Computed properties of Ge4Se7O (P1)

Ge4Se7O was built from GeO2 (P41212) by replacing 87.5% of the O by Se in an ordered pattern.

HSE06: hybrid DFT (VASP), gave the structure
G0W0@r2SCAN: many-body GW (VASP), at the HSE06 geometry
r2SCAN: meta-GGA DFT (VASP), relaxed for itself

Computing times, on virtual CPUs of a shared AMD EPYC server
Method | k-points | One run
HSE06 (VASP) | 2×2×2 | 9.3 min on 8 CPUs
r2SCAN (VASP) | 4×4×3 | 5.4 min on 4 CPUs
LAK (VASP) | 4×4×3 | 6.2 min on 2 CPUs
G0W0@r2SCAN (VASP) | 2×2×2 | 32 min on 16 CPUs
evGW@r2SCAN (VASP) | 2×2×1 | 11 min on 16 CPUs
One run is the wall time to compute the 12-atom cell from scratch, at fixed geometry with those k-points, plus any analysis of its bands, orbitals and charges, which differs between methods. Semilocal runs correct the energies, forces and stresses of HSE06 (VASP) for a coarse k-mesh, and a single run's time leaves them out.

The G0W0@r2SCAN gap is rough, as its basis and k-mesh aren't fully converged. The HSE06 k-mesh is coarse, which can put its gap about 0.1 eV off.

The crystal is triclinic (P1). Its primitive cell in POSCAR format:
Ge4Se7O
1.0
6.1937 0.0824 0.0427
0.083 6.1475 -0.2108
0.0608 -0.2945 8.6312
Se O Ge
7 1 4
Direct
0.2091 0.8587 0.4815
0.7476 0.6646 0.7348
0.7846 0.2092 0.9837
0.2705 0.3152 0.2435
0.7121 0.7528 0.2547
0.2333 0.7907 0.9948
0.2863 0.2939 0.7561
0.7569 0.119 0.5708
0.1702 0.1732 0.9955
0.3318 0.6946 0.2431
0.8248 0.8415 0.5073
0.6728 0.2865 0.7342

At 0 K, the machine-learned potential MACE-MPA-0 finds no imaginary vibration in a supercell of 48 atoms. Its HSE06 energy of mixing from GeO2 and GeSe2 in the P41212 structure is +42 meV/atom.

Band gap (eV): HSE06 gives 2.24, G0W0@r2SCAN gives 2.58, r2SCAN gives 1.50
Formation energy (eV/atom): HSE06 gives −0.395, r2SCAN gives −0.395
Volume per atom (Å³): HSE06 gives 27.35, r2SCAN gives 26.89
Harmonic-mean electron mass (m_e): r2SCAN gives 0.696

In HSE06 the gap is indirect; the valence edge is mainly Se p. evGW@r2SCAN tends to overestimate gaps. The self-consistent evGW@r2SCAN in the program VASP gives a band gap of 2.83 eV.